Relaxed structures: Ni2CuAl

In Ni2CuAl, every Ni atom was replaced by Ru, Rh or Pt. Each began in the structure of Ni2CuAl, and the atoms and the lattice relaxed within its symmetry.

Ni2CuAl (P2/m), relaxed in PBEsol (Quantum ESPRESSO):
{"group": "P2/m", "cell": {"a": 4.168, "b": 2.654, "c": 4.29, "beta": 107.6}, "sites": [["Al", "1e", 0.5, 0.5, 0], ["Cu", "1g", 0.5, 0, 0.5], ["Ni", "1a", 0, 0, 0], ["Ni", "1f", 0, 0.5, 0.5]]}

Ni2CuAl (P2/m), relaxed in OFR2 (VASP):
{"group": "P2/m", "cell": {"a": 4.17, "b": 2.651, "c": 4.292, "beta": 107.63}, "sites": [["Al", "1e", 0.5, 0.5, 0], ["Cu", "1g", 0.5, 0, 0.5], ["Ni", "1a", 0, 0, 0], ["Ni", "1f", 0, 0.5, 0.5]]}

Ni2CuAl (P2/m), relaxed in LDA (SIESTA):
{"group": "P2/m", "cell": {"a": 4.114, "b": 2.628, "c": 4.242, "beta": 107.28}, "sites": [["Al", "1e", 0.5, 0.5, 0], ["Cu", "1g", 0.5, 0, 0.5], ["Ni", "1a", 0, 0, 0], ["Ni", "1f", 0, 0.5, 0.5]]}

Ru2CuAl (P2/m), relaxed in PBEsol (Quantum ESPRESSO):
{"group": "P2/m", "cell": {"a": 4.389, "b": 2.74, "c": 4.57, "beta": 107.82}, "sites": [["Al", "1e", 0.5, 0.5, 0], ["Cu", "1g", 0.5, 0, 0.5], ["Ru", "1a", 0, 0, 0], ["Ru", "1f", 0, 0.5, 0.5]]}

Ru2CuAl (P2/m), relaxed in OFR2 (VASP):
{"group": "P2/m", "cell": {"a": 4.392, "b": 2.745, "c": 4.578, "beta": 107.81}, "sites": [["Al", "1e", 0.5, 0.5, 0], ["Cu", "1g", 0.5, 0, 0.5], ["Ru", "1a", 0, 0, 0], ["Ru", "1f", 0, 0.5, 0.5]]}

Ru2CuAl (P2/m), relaxed in LDA (SIESTA):
{"group": "P2/m", "cell": {"a": 4.363, "b": 2.725, "c": 4.534, "beta": 107.57}, "sites": [["Al", "1e", 0.5, 0.5, 0], ["Cu", "1g", 0.5, 0, 0.5], ["Ru", "1a", 0, 0, 0], ["Ru", "1f", 0, 0.5, 0.5]]}

Rh2CuAl (P2/m), relaxed in PBEsol (Quantum ESPRESSO):
{"group": "P2/m", "cell": {"a": 4.344, "b": 2.749, "c": 4.648, "beta": 109.4}, "sites": [["Al", "1e", 0.5, 0.5, 0], ["Cu", "1g", 0.5, 0, 0.5], ["Rh", "1a", 0, 0, 0], ["Rh", "1f", 0, 0.5, 0.5]]}

Rh2CuAl (P2/m), relaxed in OFR2 (VASP):
{"group": "P2/m", "cell": {"a": 4.347, "b": 2.75, "c": 4.653, "beta": 109.46}, "sites": [["Al", "1e", 0.5, 0.5, 0], ["Cu", "1g", 0.5, 0, 0.5], ["Rh", "1a", 0, 0, 0], ["Rh", "1f", 0, 0.5, 0.5]]}

Rh2CuAl (P2/m), relaxed in LDA (SIESTA):
{"group": "P2/m", "cell": {"a": 4.317, "b": 2.729, "c": 4.608, "beta": 109.24}, "sites": [["Al", "1e", 0.5, 0.5, 0], ["Cu", "1g", 0.5, 0, 0.5], ["Rh", "1a", 0, 0, 0], ["Rh", "1f", 0, 0.5, 0.5]]}

Pt2CuAl (P2/m), relaxed in PBEsol (Quantum ESPRESSO):
{"group": "P2/m", "cell": {"a": 4.394, "b": 2.851, "c": 4.763, "beta": 110.81}, "sites": [["Al", "1e", 0.5, 0.5, 0], ["Cu", "1g", 0.5, 0, 0.5], ["Pt", "1a", 0, 0, 0], ["Pt", "1f", 0, 0.5, 0.5]]}

Pt2CuAl (P2/m), relaxed in OFR2 (VASP):
{"group": "P2/m", "cell": {"a": 4.382, "b": 2.865, "c": 4.786, "beta": 110.96}, "sites": [["Al", "1e", 0.5, 0.5, 0], ["Cu", "1g", 0.5, 0, 0.5], ["Pt", "1a", 0, 0, 0], ["Pt", "1f", 0, 0.5, 0.5]]}

Pt2CuAl (P2/m), relaxed in LDA (SIESTA):
{"group": "P2/m", "cell": {"a": 4.379, "b": 2.826, "c": 4.728, "beta": 110.61}, "sites": [["Al", "1e", 0.5, 0.5, 0], ["Cu", "1g", 0.5, 0, 0.5], ["Pt", "1a", 0, 0, 0], ["Pt", "1f", 0, 0.5, 0.5]]}

Rh2CuAl (P2/m), held on the lattice of Ni2CuAl, relaxed in r2SCAN (VASP):
{"group": "P2/m", "cell": {"a": 4.168, "b": 2.666, "c": 4.294, "beta": 107.2}, "sites": [["Al", "1e", 0.5, 0.5, 0], ["Cu", "1g", 0.5, 0, 0.5], ["Rh", "1a", 0, 0, 0], ["Rh", "1f", 0, 0.5, 0.5]]}

Rh2CuAl (P2/m), held on the lattice of Ni2CuAl, relaxed in PBEsol (Quantum ESPRESSO):
{"group": "P2/m", "cell": {"a": 4.168, "b": 2.654, "c": 4.29, "beta": 107.59}, "sites": [["Al", "1e", 0.5, 0.5, 0], ["Cu", "1g", 0.5, 0, 0.5], ["Rh", "1a", 0, 0, 0], ["Rh", "1f", 0, 0.5, 0.5]]}

Rh2CuAl (P2/m), held on the lattice of Ni2CuAl, relaxed in OFR2 (VASP):
{"group": "P2/m", "cell": {"a": 4.171, "b": 2.651, "c": 4.292, "beta": 107.63}, "sites": [["Al", "1e", 0.5, 0.5, 0], ["Cu", "1g", 0.5, 0, 0.5], ["Rh", "1a", 0, 0, 0], ["Rh", "1f", 0, 0.5, 0.5]]}

Rh2CuAl (P2/m), held on the lattice of Ni2CuAl, relaxed in LDA (SIESTA):
{"group": "P2/m", "cell": {"a": 4.114, "b": 2.628, "c": 4.241, "beta": 107.27}, "sites": [["Al", "1e", 0.5, 0.5, 0], ["Cu", "1g", 0.5, 0, 0.5], ["Rh", "1a", 0, 0, 0], ["Rh", "1f", 0, 0.5, 0.5]]}
